Relaxed structures: La4Zr3ScBi2Sb2

In La4Zr3ScBi2Sb2, every Sc atom was replaced by Ti, Y or Lu. Each began in the structure of La4Zr3ScBi2Sb2, and the atoms and the lattice relaxed within its symmetry.

La4Zr3TiBi2Sb2 (C2), spin-polarized, relaxed in PBEsol:
{"group": "C2", "cell": {"a": 6.146, "b": 17.287, "c": 6.146, "beta": 91.57}, "sites": [["Bi", "4c", 0.2425, 0.9561, 0.7434], ["La", "4c", 0.2449, 0.3987, 0.7538], ["La", "4c", 0.246, 0.7534, 0.7527], ["Sb", "4c", 0.2434, 0.1998, 0.7443], ["Ti", "2b", 0, 0.0813, 0.5], ["Zr", "2a", 0, 0.0809, 0], ["Zr", "2a", 0, 0.5805, 0], ["Zr", "2b", 0, 0.5809, 0.5]]}

La4YZr3Bi2Sb2 (C2), relaxed in PBEsol:
{"group": "C2", "cell": {"a": 6.27, "b": 17.293, "c": 6.271, "beta": 91.52}, "sites": [["Bi", "4c", 0.2445, 0.048, 0.2556], ["La", "4c", 0.2477, 0.6008, 0.248], ["La", "4c", 0.2487, 0.2476, 0.2493], ["Sb", "4c", 0.2446, 0.7958, 0.2549], ["Y", "2a", 0, 0.4198, 0], ["Zr", "2a", 0, 0.9187, 0], ["Zr", "2b", 0, 0.4186, 0.5], ["Zr", "2b", 0, 0.9187, 0.5]]}

La4LuZr3Bi2Sb2 (C2), relaxed in PBEsol:
{"group": "C2", "cell": {"a": 6.257, "b": 17.235, "c": 6.257, "beta": 90.93}, "sites": [["Bi", "4c", 0.2468, 0.5475, 0.7537], ["La", "4c", 0.2492, 0.1006, 0.7489], ["La", "4c", 0.2498, 0.7479, 0.7501], ["Lu", "2b", 0, 0.9195, 0.5], ["Sb", "4c", 0.2466, 0.2964, 0.7531], ["Zr", "2a", 0, 0.4188, 0], ["Zr", "2a", 0, 0.9186, 0], ["Zr", "2b", 0, 0.4188, 0.5]]}
